Relaxed structures: USb2

A uniaxial stress strained USb2 along [100]. Positive strain is tensile. The atoms and the rest of the lattice relaxed, so that the only stress is the imposed one.

USb2 (P4/nmm), spin-polarized, relaxed in PBEsol (VASP):
{"group": "P4/nmm", "origin": 2, "cell": {"a": 4.25, "c": 8.506}, "sites": [["Sb", "2a", 0.25, 0.75, 0], ["Sb", "2c", 0.25, 0.25, 0.3552], ["U", "2c", 0.25, 0.25, 0.7183]]}

USb2 (P4/nmm), spin-polarized, relaxed in LDA (VASP):
{"group": "P4/nmm", "origin": 2, "cell": {"a": 4.226, "c": 8.448}, "sites": [["Sb", "2a", 0.25, 0.75, 0], ["Sb", "2c", 0.25, 0.25, 0.3556], ["U", "2c", 0.25, 0.25, 0.7183]]}

USb2 (P4/nmm), spin-polarized, relaxed in MS1 (VASP) (doubtful: the cells may be in different spin or electronic states, so their differences needn't come from the stated change):
{"group": "P4/nmm", "origin": 2, "cell": {"a": 4.253, "c": 8.501}, "sites": [["Sb", "2a", 0.25, 0.75, 0], ["Sb", "2c", 0.25, 0.25, 0.3552], ["U", "2c", 0.25, 0.25, 0.7189]]}

USb2 (P4/nmm), +0.5% uniaxial strain along [100], spin-polarized, relaxed in PBEsol (VASP):
{"group": "Pmmn", "origin": 2, "cell": {"a": 4.234, "b": 4.271, "c": 8.503}, "sites": [["Sb", "2a", 0.25, 0.25, 0.0004], ["Sb", "2b", 0.25, 0.75, 0.6449], ["U", "2b", 0.25, 0.75, 0.2818]]}

USb2 (P4/nmm), +1% uniaxial strain along [100], spin-polarized, relaxed in PBEsol (VASP):
{"group": "Pmmn", "origin": 2, "cell": {"a": 4.219, "b": 4.293, "c": 8.499}, "sites": [["Sb", "2a", 0.25, 0.25, 0.0007], ["Sb", "2b", 0.25, 0.75, 0.6451], ["U", "2b", 0.25, 0.75, 0.2819]]}

USb2 (P4/nmm), +1.5% uniaxial strain along [100], spin-polarized, relaxed in PBEsol (VASP):
{"group": "Pmmn", "origin": 2, "cell": {"a": 4.204, "b": 4.314, "c": 8.494}, "sites": [["Sb", "2a", 0.25, 0.25, 0.001], ["Sb", "2b", 0.25, 0.75, 0.6453], ["U", "2b", 0.25, 0.75, 0.282]]}

USb2 (P4/nmm), +1.5% uniaxial strain along [100], spin-polarized, relaxed in LDA (VASP):
{"group": "Pmmn", "origin": 2, "cell": {"a": 4.183, "b": 4.289, "c": 8.435}, "sites": [["Sb", "2a", 0.25, 0.25, 0.001], ["Sb", "2b", 0.25, 0.75, 0.6449], ["U", "2b", 0.25, 0.75, 0.2819]]}

USb2 (P4/nmm), +1.5% uniaxial strain along [100], other dimensions held, spin-polarized, relaxed in PBEsol (VASP):
{"group": "Pmmn", "origin": 2, "cell": {"a": 4.25, "b": 4.314, "c": 8.506}, "sites": [["Sb", "2a", 0.25, 0.25, 0.0006], ["Sb", "2b", 0.25, 0.75, 0.6457], ["U", "2b", 0.25, 0.75, 0.2821]]}
